Crystal record: Cs2CaCl2I2 (I4/mmm)

The starting structure is a calculated one, made by putting other elements into a structure from the Materials Project or the Crystallography Open Database and relaxing it with the learned potential PET-OMat.

We optimised the atoms and lattice with plane-wave r2SCAN in our DFT code, keeping the symmetry. We then ran the hybrid HSE06 (VASP) on the result. For comparison we relaxed it with PBEsol (our DFT code) and r2SCAN+D3(BJ)-ATM+SOC (our DFT code).

Computing times, on virtual CPUs of a shared AMD EPYC server
Method | k-points | One run
r2SCAN (our DFT code) | 5×5×5 | 48 s on 1 CPU
PBEsol (our DFT code) | 5×5×5 | 34 s on 1 CPU
r2SCAN+D3(BJ)-ATM+SOC (our DFT code) | 5×5×5 | 60 s on 2 CPUs
B3PW91 (VASP) | 3×3×3 | not given
HSE06 (VASP) | 3×3×3 | not given
HSE06+BSE (VASP) | 4×4×4 | not given
One run is the wall time to compute the 7-atom cell from scratch, at fixed geometry with those k-points, plus any analysis of its bands, orbitals and charges, which differs between methods. The time of a method with +BSE in its name includes its semilocal bands and screening, but not the run whose gap it borrows.

The formation energy's elemental references include the I2 molecule.

data_Cs2CaCl2I2
_symmetry_space_group_name_H-M 'I4/mmm'
_symmetry_Int_Tables_number 139
_cell_length_a 5.486
_cell_length_b 5.486
_cell_length_c 19.155
_cell_angle_alpha 90
_cell_angle_beta 90
_cell_angle_gamma 90
loop_
_atom_site_label
_atom_site_fract_x
_atom_site_fract_y
_atom_site_fract_z
Cl1 0 0.5 0
Ca1 0 0 0
I1 0 0 0.1637
Cs1 0 0 0.3678

Ca has 4 Cl at 2.74 and 2 I at 3.14 Å.

Property | r2SCAN | HSE06 | PBEsol | r2SCAN+D3(BJ)-ATM+SOC
Band gap (eV) | 4.96 | 5.41 | 4.36 | 4.62
Formation energy (eV/atom) | −2.294 | n/a | −2.065 | −2.355
Volume per atom (Å³) | 41.17 | n/a | 39.32 | 40.30
Mean static permittivity | 6.0 | n/a | 6.8 | n/a
Bulk modulus (GPa) | n/a | n/a | 16 | n/a
Harmonic-mean electron mass (m_e) | 0.840 | n/a | 0.461 | 0.819
Harmonic-mean hole mass (m_e) | 1.31 | n/a | n/a | 1.15

In r2SCAN the gap is direct; the valence edge is mainly I p. MN12-L in the program VASP has no result, as it failed a test of convergence. Excitons were added by the Bethe-Salpeter equation (HSE06+BSE, in VASP), on PBEsol bands moved rigidly to the gap of HSE06. The equation's k-mesh and limited bands can put its refractive index 5% off, or 10% near the absorption edge. HSE06's gap is often 1 to 3 eV too narrow in a wide-gap crystal, and about 1 eV in a thin film, which puts the excitons too low by as much, and an index up to 15% too high. In HSE06+BSE, the mean refractive index at 589 nm is 1.93.

At 0 K, r2SCAN finds no imaginary vibration at the zone centre.